Relaxed structures from a DFT study of W on Cu's site in Cu2O (Pn-3m)

They can include metastable forms and reference structures, such as a clean host or a free molecule. Learned potentials proposed many of the starting structures, and made any amorphous part.

A periodic cell (Cu35O18W, charge -1), relaxed in HSE06:
54
Lattice="0 -4.2466 -8.4931 -8.4931 0 4.2466 -4.2466 8.4931 0" pbc="T T T"
O -3.157 1.008 -7.435
Cu -4.212 2.197 -6.397
Cu -4.212 -2.142 -6.299
Cu -6.23 -0.089 -6.346
Cu -2.118 -0.034 -6.334
Cu -6.343 4.228 -6.31
O -9.408 2.938 -5.473
O -1.059 -1.082 -5.254
O -5.245 -1.088 -5.175
O -5.427 3.049 -5.209
O -6.516 -3.601 -4.474
Cu -10.562 2.014 -4.324
Cu -8.447 4.092 -4.347
Cu -2.153 -2.146 -4.23
Cu -8.621 0.041 -4.206
Cu -4.184 0.022 -4.178
Cu -2.16 2.21 -4.217
Cu -4.415 4.242 -4.197
W -8.154 -3.958 -4.058
Cu -6.795 -1.66 -4.057
Cu -6.504 2.059 -4.117
O -7.512 5.263 -3.23
O -3.128 1.094 -3.11
O -7.597 1.06 -3.025
Cu -8.56 -2.251 -2.248
Cu -4.273 -2.133 -2.155
Cu -6.462 -0.029 -2.056
Cu -8.669 2.213 -2.065
Cu -4.252 2.151 -2.102
Cu -6.434 4.238 -2.139
Cu -2.009 0.189 -1.951
Cu -4.254 6.51 -2.014
Cu -11.198 4.288 -1.898
O -5.281 -1.053 -1.063
O -5.355 3.196 -1.06
O -9.719 3.352 -1.072
O -5.172 7.643 -0.828
Cu -10.711 6.378 -0.079
Cu -8.505 -0.001 0.038
Cu -4.196 -0.005 0.012
Cu -6.371 2.097 0.022
Cu -1.992 2.145 0.047
Cu -8.483 4.232 -0.046
Cu -4.24 4.206 0.011
Cu -6.202 6.408 0.097
O -7.225 5.144 0.949
O -11.862 5.422 1.04
O -7.4 1.02 1.095
O -3.133 1.063 1.092
Cu -6.211 -0.192 1.912
Cu -10.749 4.362 2.048
Cu -8.325 6.161 1.997
Cu -8.487 2.155 2.138
O -9.641 3.325 3.057

A periodic cell (Cu35O18W, charge +3, net moment 2 μB), relaxed in HSE06:
54
Lattice="0 -4.2466 -8.4931 -8.4931 0 4.2466 -4.2466 8.4931 0" pbc="T T T"
W -4.248 4.111 -8.354
O -3.239 1.098 -7.484
Cu -4.207 -2.163 -6.476
Cu -2.164 0.028 -6.425
Cu -4.243 2.205 -6.418
Cu -6.276 4.22 -6.449
O -1.098 -1.064 -5.393
O -5.213 -1.022 -5.446
O -5.235 3.265 -5.293
O -9.545 3.245 -5.212
Cu -2.091 -2.098 -4.256
Cu -6.243 -2.015 -4.299
Cu -4.234 0.064 -4.342
Cu -8.473 0.01 -4.229
Cu -10.688 2.224 -4.22
Cu -6.343 2.207 -4.249
Cu -8.432 4.301 -4.18
Cu -4.161 4.278 -4.176
O -7.357 -3.13 -3.275
O -7.439 1.138 -3.225
O -3.249 1.134 -3.229
O -7.34 5.351 -3.136
Cu -8.467 -2.1 -2.169
Cu -4.244 -2.106 -2.156
Cu -6.424 0.018 -2.188
Cu -2.205 0.002 -2.233
Cu -8.484 2.146 -2.107
Cu -4.313 2.133 -2.119
Cu -6.346 4.246 -2.057
Cu -10.579 4.286 -2.12
Cu -4.21 6.352 -2.109
O -5.4 -1.102 -1.151
O -5.343 7.473 -1.116
O -5.371 3.117 -0.991
O -9.545 3.205 -1.048
Cu -4.303 -0.081 -0.085
Cu -8.543 -0.045 -0.032
Cu -2.047 1.95 0.015
Cu -10.631 2.166 -0.005
Cu -4.295 4.213 0.003
Cu -8.497 4.273 0.032
Cu -10.611 6.323 -0.014
Cu -6.407 6.38 -0.01
Cu -6.434 2.036 0.057
O -3.191 0.924 1.002
O -7.492 0.946 1.115
O -7.464 5.364 1.103
O -11.568 5.286 1.159
Cu -6.355 4.283 2.083
Cu -6.448 -0.027 2.25
Cu -8.493 1.98 2.24
Cu -10.532 4.173 2.201
Cu -8.513 6.4 2.206
O -9.503 3.087 3.286

A periodic cell (Cu35O18W, charge +2, net moment 3 μB), relaxed in DD-RSH-CAM:
54
Lattice="0 -4.2466 -8.4931 -8.4931 0 4.2466 -4.2466 8.4931 0" pbc="T T T"
W -4.253 4.189 -8.429
O -3.185 1.07 -7.454
Cu -6.274 4.229 -6.456
Cu -4.217 -2.147 -6.421
Cu -2.141 0.013 -6.369
Cu -4.234 2.194 -6.434
O -5.242 -1.035 -5.39
O -1.085 -1.063 -5.316
O -9.538 3.225 -5.278
O -5.275 3.206 -5.301
Cu -6.306 -2.086 -4.31
Cu -4.24 0.033 -4.287
Cu -2.12 -2.101 -4.228
Cu -8.489 0.014 -4.247
Cu -6.347 2.135 -4.249
Cu -10.684 2.224 -4.241
Cu -4.202 4.242 -4.22
Cu -8.449 4.273 -4.225
O -7.386 -3.147 -3.199
O -7.443 1.089 -3.203
O -3.235 1.117 -3.203
O -7.393 5.329 -3.155
Cu -6.394 -0.003 -2.176
Cu -2.171 0.039 -2.156
Cu -8.507 -2.105 -2.132
Cu -4.249 -2.119 -2.139
Cu -8.482 2.123 -2.119
Cu -4.281 2.147 -2.114
Cu -10.57 4.232 -2.122
Cu -6.367 4.26 -2.073
Cu -4.197 6.357 -2.135
O -5.355 -1.083 -1.12
O -5.332 7.424 -1.104
O -9.526 3.165 -1.04
O -5.327 3.175 -1.029
Cu -8.518 -0.009 -0.006
Cu -4.295 -0.037 -0.037
Cu -2.053 2.002 -0.005
Cu -10.621 2.141 0.007
Cu -6.402 2.116 0.021
Cu -8.491 4.24 0.028
Cu -4.253 4.225 0.017
Cu -10.602 6.335 -0.029
Cu -6.405 6.37 0.025
O -3.195 0.992 1.032
O -7.452 1.03 1.073
O -11.616 5.292 1.078
O -7.466 5.316 1.106
Cu -10.573 4.214 2.136
Cu -6.361 4.256 2.104
Cu -6.436 0.007 2.207
Cu -8.489 2.043 2.201
Cu -8.508 6.384 2.164
O -9.54 3.157 3.226

A periodic cell (Cu35O18W, charge +1, net moment 2 μB), relaxed in DD-RSH-CAM:
54
Lattice="0 -4.2466 -8.4931 -8.4931 0 4.2466 -4.2466 8.4931 0" pbc="T T T"
O -3.145 1.131 -7.466
Cu -4.164 2.306 -6.461
Cu -2.159 0.025 -6.356
Cu -4.228 -2.144 -6.286
Cu -6.303 -0.156 -6.278
Cu -6.343 4.292 -6.324
O -9.362 3.06 -5.451
O -1.157 -1.057 -5.259
O -5.321 3.154 -5.283
O -5.284 -1.152 -5.139
O -6.877 -3.644 -4.591
Cu -10.478 2.072 -4.339
Cu -8.424 4.165 -4.3
Cu -2.192 -2.128 -4.196
Cu -8.456 -0.001 -4.204
Cu -4.229 -0.001 -4.194
Cu -6.39 2.112 -4.187
Cu -4.314 4.272 -4.196
W -8.473 -4.072 -4.108
Cu -6.537 -1.874 -3.73
O -3.174 1.134 -3.198
O -7.471 1.085 -3.085
O -7.494 5.279 -3.149
Cu -8.581 -2.241 -2.184
Cu -6.452 -0.035 -2.055
Cu -2.107 0.129 -2.05
Cu -8.598 2.21 -2.139
Cu -4.231 2.182 -2.117
Cu -6.392 4.244 -2.096
Cu -8.562 6.345 -2.094
Cu -11.03 4.539 -1.958
Cu -4.313 6.409 -2.047
O -9.708 3.317 -1.167
O -5.324 -1.046 -1.011
O -5.301 3.205 -1.033
O -5.333 7.518 -0.896
Cu -8.521 4.191 -0.066
Cu -8.552 -0.013 0.003
Cu -4.226 0.021 0.022
Cu -6.366 2.102 -0.007
Cu -1.976 2.118 0.034
Cu -10.651 2.224 -0.038
Cu -4.212 4.262 0.011
Cu -10.688 6.373 0.012
Cu -6.331 6.297 0.102
O -7.433 1.013 1.018
O -7.326 5.067 1.04
O -3.143 1.107 1.067
O -11.749 5.343 1.117
Cu -6.201 -0.119 1.91
Cu -8.497 2.121 2.066
Cu -10.635 4.284 2.137
Cu -8.337 6.185 2.066
O -9.516 3.233 3.157

A periodic cell (Cu35O18W, net moment 1 μB), relaxed in DD-RSH-CAM:
54
Lattice="0 -4.2466 -8.4931 -8.4931 0 4.2466 -4.2466 8.4931 0" pbc="T T T"
O -3.161 1.06 -7.444
Cu -6.238 -0.076 -6.362
Cu -4.225 2.154 -6.37
Cu -4.21 -2.136 -6.316
Cu -2.119 0 -6.343
Cu -6.358 4.232 -6.33
O -9.429 2.956 -5.444
O -1.08 -1.084 -5.275
O -5.212 -1.053 -5.215
O -5.379 3.1 -5.241
O -6.514 -3.557 -4.49
Cu -10.593 2.068 -4.312
Cu -8.455 4.123 -4.327
W -8.155 -3.98 -4.18
Cu -2.157 -2.134 -4.222
Cu -8.573 0.029 -4.185
Cu -4.17 0.039 -4.186
Cu -4.379 4.254 -4.198
Cu -6.459 2.106 -4.144
Cu -6.662 -1.643 -3.97
O -7.503 5.282 -3.205
O -7.547 1.082 -3.06
O -3.135 1.105 -3.095
Cu -8.569 -2.251 -2.277
Cu -4.304 -2.135 -2.147
Cu -4.266 2.15 -2.092
Cu -8.635 2.202 -2.083
Cu -6.421 4.254 -2.124
Cu -6.463 0.005 -2.043
Cu -2.033 0.112 -1.995
Cu -4.262 6.461 -2.04
Cu -11.134 4.321 -1.931
O -5.33 -1.063 -1.06
O -9.701 3.31 -1.078
O -5.35 3.203 -1.048
O -5.189 7.598 -0.845
Cu -8.491 4.218 -0.051
Cu -8.53 -0.007 0.022
Cu -4.247 -0.015 0.011
Cu -6.393 2.111 0.017
Cu -2.053 2.113 0.034
Cu -10.636 2.181 0.03
Cu -4.248 4.237 0.01
Cu -10.709 6.367 -0.04
Cu -6.249 6.375 0.075
O -7.284 5.15 0.979
O -7.452 1.046 1.085
O -3.17 1.047 1.075
O -11.8 5.361 1.068
Cu -6.251 -0.173 1.925
Cu -8.359 6.176 2.028
Cu -10.691 4.305 2.1
Cu -8.497 2.109 2.198
O -9.589 3.254 3.134

A periodic cell (Cu35O18W, charge -1), relaxed in DD-RSH-CAM:
54
Lattice="0 -4.2466 -8.4931 -8.4931 0 4.2466 -4.2466 8.4931 0" pbc="T T T"
O -3.154 0.994 -7.437
Cu -6.226 -0.071 -6.353
Cu -4.207 2.194 -6.394
Cu -4.216 -2.145 -6.304
Cu -2.122 -0.041 -6.332
Cu -6.362 4.222 -6.312
O -9.408 2.944 -5.466
O -5.237 -1.07 -5.193
O -1.074 -1.08 -5.24
O -5.431 3.062 -5.211
O -6.532 -3.606 -4.449
Cu -10.564 2.026 -4.312
Cu -8.466 4.112 -4.333
Cu -2.161 -2.137 -4.21
Cu -4.188 0.034 -4.186
Cu -8.621 0.05 -4.225
Cu -2.15 2.197 -4.206
Cu -4.408 4.246 -4.203
W -8.172 -3.969 -4.089
Cu -6.775 -1.648 -4.053
Cu -6.501 2.062 -4.127
O -7.509 5.267 -3.213
O -3.14 1.097 -3.108
O -7.585 1.047 -3.045
Cu -8.584 -2.268 -2.234
Cu -4.287 -2.137 -2.151
Cu -6.458 -0.021 -2.054
Cu -8.646 2.193 -2.067
Cu -4.254 2.151 -2.097
Cu -6.427 4.246 -2.13
Cu -2.02 0.178 -1.961
Cu -4.254 6.507 -2.018
Cu -11.149 4.272 -1.904
O -5.291 -1.053 -1.064
O -5.351 3.197 -1.06
O -9.685 3.318 -1.053
O -5.172 7.648 -0.83
Cu -10.707 6.374 -0.073
Cu -8.511 -0.003 0.036
Cu -4.205 -0.011 0.01
Cu -6.372 2.097 0.011
Cu -2.01 2.15 0.038
Cu -8.47 4.225 -0.035
Cu -4.232 4.198 0.007
Cu -6.204 6.408 0.09
O -7.231 5.158 0.956
O -11.854 5.417 1.041
O -7.4 1.018 1.077
O -3.146 1.055 1.087
Cu -6.213 -0.176 1.927
Cu -10.737 4.366 2.047
Cu -8.328 6.173 2.002
Cu -8.482 2.156 2.128
O -9.636 3.325 3.055

A periodic cell (Cu35O18W, charge +3, net moment 2 μB), relaxed in DD-RSH-CAM:
54
Lattice="0 -4.2466 -8.4931 -8.4931 0 4.2466 -4.2466 8.4931 0" pbc="T T T"
W -4.211 4.17 -8.434
O -3.199 1.058 -7.445
Cu -4.237 -2.099 -6.482
Cu -6.269 4.24 -6.469
Cu -2.147 -0.031 -6.424
Cu -4.239 2.202 -6.431
O -5.263 -1.036 -5.411
O -1.106 -1.061 -5.336
O -9.539 3.227 -5.269
O -5.27 3.223 -5.306
Cu -6.309 -2.083 -4.299
Cu -4.251 0.025 -4.291
Cu -2.129 -2.102 -4.238
Cu -8.5 0.03 -4.224
Cu -2.13 2.145 -4.218
Cu -10.696 2.222 -4.241
Cu -6.338 2.152 -4.25
Cu -4.195 4.249 -4.224
Cu -8.449 4.269 -4.224
O -7.369 -3.157 -3.183
O -7.422 1.091 -3.189
O -3.231 1.097 -3.208
O -7.387 5.317 -3.163
Cu -6.372 -0.006 -2.164
Cu -8.502 -2.111 -2.134
Cu -4.241 -2.128 -2.141
Cu -2.169 0.036 -2.146
Cu -8.446 2.07 -2.051
Cu -4.272 2.127 -2.116
Cu -10.555 4.218 -2.108
Cu -6.374 4.249 -2.076
Cu -4.198 6.36 -2.135
O -5.34 -1.089 -1.112
O -5.324 7.426 -1.108
O -9.507 3.139 -1.031
O -5.345 3.148 -1.031
Cu -8.54 -0.014 -0.004
Cu -4.295 -0.026 -0.036
Cu -2.056 2.026 -0.006
Cu -6.403 2.073 -0.005
Cu -4.276 4.225 0.008
Cu -8.496 4.251 0.035
Cu -10.596 6.333 -0.023
Cu -6.406 6.391 0.02
O -3.204 1.009 1.033
O -7.461 1.04 1.067
O -11.619 5.297 1.082
O -7.468 5.34 1.097
Cu -10.573 4.228 2.142
Cu -6.383 4.284 2.114
Cu -6.438 0.014 2.213
Cu -8.493 2.052 2.213
Cu -8.508 6.401 2.16
O -9.533 3.177 3.227

A periodic cell (Cu35O18W, charge +1, atomic moments summing to 1.9 μB), relaxed in r2SCAN:
54
Lattice="0 -4.2466 -8.4931 -8.4931 0 4.2466 -4.2466 8.4931 0" pbc="T T T"
O -3.147 1.134 -7.466
Cu -2.147 0.041 -6.355
Cu -4.192 2.267 -6.423
Cu -4.245 -2.136 -6.259
Cu -6.304 -0.181 -6.298
Cu -6.36 4.284 -6.314
O -9.374 3.043 -5.469
O -1.126 -1.088 -5.307
O -5.335 3.158 -5.261
O -5.331 -1.172 -5.089
O -6.819 -3.544 -4.721
Cu -10.49 2.063 -4.346
Cu -8.404 4.131 -4.313
Cu -2.185 -2.13 -4.212
Cu -8.441 -0.035 -4.221
Cu -4.231 -0.018 -4.167
Cu -6.395 2.111 -4.18
Cu -4.317 4.282 -4.182
W -8.348 -4.018 -4.003
Cu -6.556 -1.881 -3.67
O -3.118 1.085 -3.177
O -7.512 5.281 -3.163
O -7.493 1.091 -3.092
Cu -8.56 -2.273 -2.16
Cu -8.651 2.207 -2.166
Cu -4.203 2.157 -2.134
Cu -6.401 4.252 -2.1
Cu -8.583 6.35 -2.107
Cu -6.426 0.007 -2.05
Cu -2.082 0.104 -1.99
Cu -4.317 6.442 -1.993
Cu -11.081 4.595 -1.898
O -9.773 3.346 -1.226
O -5.287 3.199 -1.06
O -5.317 -1.042 -1.001
O -5.292 7.552 -0.825
Cu -10.659 2.201 -0.065
Cu -8.568 4.189 -0.099
Cu -8.557 -0.028 0.002
Cu -4.206 0.03 0.015
Cu -6.341 2.088 -0.027
Cu -1.982 2.111 0.029
Cu -4.236 4.282 0.01
Cu -6.316 6.303 0.092
Cu -10.675 6.393 0.054
O -7.419 1.009 1.006
O -7.321 5.038 0.987
O -3.152 1.122 1.09
O -11.778 5.374 1.149
Cu -6.171 -0.123 1.865
Cu -8.526 2.12 2.01
Cu -8.342 6.157 2.03
Cu -10.655 4.291 2.148
O -9.515 3.222 3.125

A periodic cell (Cu35O18W, charge +1, net moment 2 μB), relaxed in DD-RSH-CAM:
54
Lattice="0 -4.2466 -8.4931 -8.4931 0 4.2466 -4.2466 8.4931 0" pbc="T T T"
O -3.142 1.13 -7.459
Cu -4.167 2.299 -6.454
Cu -2.154 0.027 -6.35
Cu -4.246 -2.134 -6.284
Cu -6.312 -0.154 -6.303
Cu -6.329 4.286 -6.333
O -9.376 3.069 -5.433
O -1.153 -1.073 -5.269
O -5.321 3.151 -5.281
O -5.308 -1.135 -5.14
O -6.92 -3.581 -4.64
Cu -10.511 2.101 -4.332
Cu -8.433 4.175 -4.287
Cu -2.193 -2.122 -4.195
Cu -8.461 -0.003 -4.2
Cu -4.261 0.012 -4.189
Cu -6.377 2.108 -4.18
Cu -4.297 4.273 -4.204
W -8.463 -4.094 -4.098
Cu -6.522 -1.87 -3.705
O -3.181 1.121 -3.193
O -7.463 1.084 -3.086
O -7.487 5.286 -3.145
Cu -8.566 -2.267 -2.162
Cu -2.107 0.109 -2.061
Cu -8.59 2.194 -2.131
Cu -4.245 2.162 -2.114
Cu -6.387 4.254 -2.092
Cu -8.554 6.352 -2.089
Cu -6.418 -0.007 -2.046
Cu -11.012 4.534 -1.96
Cu -4.286 6.413 -2.045
O -9.713 3.294 -1.176
O -5.306 -1.04 -0.998
O -5.289 3.217 -1.035
O -5.336 7.503 -0.9
Cu -10.65 2.186 -0.051
Cu -8.546 4.179 -0.062
Cu -8.543 -0.022 -0.019
Cu -4.226 0.034 0.042
Cu -6.362 2.107 -0.023
Cu -1.95 2.096 0.034
Cu -4.214 4.271 0.018
Cu -10.666 6.377 0.023
Cu -6.328 6.278 0.102
O -7.433 1.016 0.991
O -7.355 5.074 1.038
O -3.134 1.118 1.081
O -11.732 5.343 1.115
Cu -6.214 -0.119 1.907
Cu -8.496 2.131 2.039
Cu -10.63 4.288 2.148
Cu -8.377 6.192 2.055
O -9.52 3.222 3.157

A periodic cell (Cu35O18W, charge +1, atomic moments summing to 1.9 μB), relaxed in r2SCAN:
54
Lattice="0 -4.2466 -8.4931 -8.4931 0 4.2466 -4.2466 8.4931 0" pbc="T T T"
O -3.133 1.138 -7.464
Cu -4.179 2.308 -6.458
Cu -2.143 0.036 -6.353
Cu -4.244 -2.139 -6.255
Cu -6.3 -0.185 -6.285
Cu -6.358 4.283 -6.325
O -9.361 3.035 -5.474
O -1.128 -1.1 -5.311
O -5.337 3.154 -5.27
O -5.327 -1.178 -5.082
O -6.808 -3.599 -4.666
Cu -10.481 2.048 -4.36
Cu -8.388 4.124 -4.322
Cu -2.181 -2.138 -4.206
Cu -8.435 -0.027 -4.212
Cu -4.237 -0.013 -4.164
Cu -6.393 2.107 -4.178
Cu -4.312 4.27 -4.191
W -8.385 -4.017 -4.036
Cu -6.558 -1.892 -3.681
O -3.146 1.124 -3.184
O -7.508 5.273 -3.159
O -7.487 1.093 -3.079
Cu -8.578 -2.273 -2.199
Cu -8.642 2.221 -2.161
Cu -4.231 2.178 -2.121
Cu -6.406 4.247 -2.083
Cu -8.579 6.344 -2.107
Cu -6.445 -0.02 -2.043
Cu -2.087 0.134 -2.023
Cu -4.333 6.439 -2.027
Cu -11.087 4.597 -1.911
O -9.763 3.364 -1.223
O -5.316 -1.051 -0.999
O -5.301 3.205 -1.025
O -5.304 7.561 -0.866
Cu -10.662 2.223 -0.069
Cu -8.554 4.201 -0.093
Cu -8.558 -0.036 -0.007
Cu -4.216 0.037 0.019
Cu -6.354 2.084 -0.002
Cu -1.975 2.12 0.033
Cu -4.228 4.275 0.036
Cu -10.679 6.381 0.045
Cu -6.31 6.316 0.09
O -7.429 0.994 1.02
O -7.299 5.043 0.994
O -3.15 1.128 1.085
O -11.776 5.363 1.141
Cu -6.166 -0.117 1.882
Cu -8.526 2.106 2.031
Cu -8.324 6.155 2.038
Cu -10.654 4.292 2.153
O -9.507 3.229 3.13

A periodic cell (Cu35O18W, charge -1), relaxed in r2SCAN:
54
Lattice="0 -4.2466 -8.4931 -8.4931 0 4.2466 -4.2466 8.4931 0" pbc="T T T"
O -3.152 0.999 -7.43
Cu -4.208 2.201 -6.413
Cu -4.222 -2.116 -6.295
Cu -6.234 -0.085 -6.346
Cu -2.101 -0.05 -6.34
Cu -6.368 4.218 -6.318
O -9.415 2.928 -5.474
O -1.033 -1.109 -5.272
O -5.263 -1.081 -5.153
O -5.437 3.031 -5.231
O -6.446 -3.546 -4.486
Cu -8.439 4.082 -4.361
Cu -2.154 -2.163 -4.258
Cu -10.558 1.995 -4.329
Cu -4.175 0.022 -4.173
Cu -8.609 0.057 -4.202
Cu -4.442 4.234 -4.204
W -8.116 -3.95 -4.068
Cu -6.528 2.075 -4.121
Cu -6.832 -1.645 -4.047
O -7.521 5.264 -3.242
O -3.12 1.102 -3.106
O -7.596 1.074 -3.005
Cu -8.542 -2.283 -2.273
Cu -4.237 -2.122 -2.139
Cu -6.467 -0.05 -2.057
Cu -8.677 2.23 -2.065
Cu -4.263 2.156 -2.107
Cu -6.444 4.242 -2.142
Cu -4.241 6.502 -2.003
Cu -1.981 0.222 -1.936
Cu -11.256 4.288 -1.872
O -5.276 -1.068 -1.055
O -5.372 3.191 -1.058
O -9.737 3.382 -1.089
O -5.144 7.653 -0.833
Cu -8.483 4.235 -0.052
Cu -10.726 6.381 -0.067
Cu -8.511 -0.015 0.048
Cu -4.191 -0.007 0.013
Cu -6.391 2.088 0.025
Cu -10.661 2.225 0.017
Cu -4.243 4.194 0.015
Cu -1.963 2.126 0.062
Cu -6.178 6.424 0.097
O -7.215 5.152 0.937
O -11.872 5.402 1.041
O -7.408 1.011 1.114
O -3.145 1.083 1.095
Cu -6.202 -0.202 1.9
Cu -8.32 6.163 1.993
Cu -8.502 2.145 2.147
Cu -10.766 4.344 2.068
O -9.637 3.322 3.074
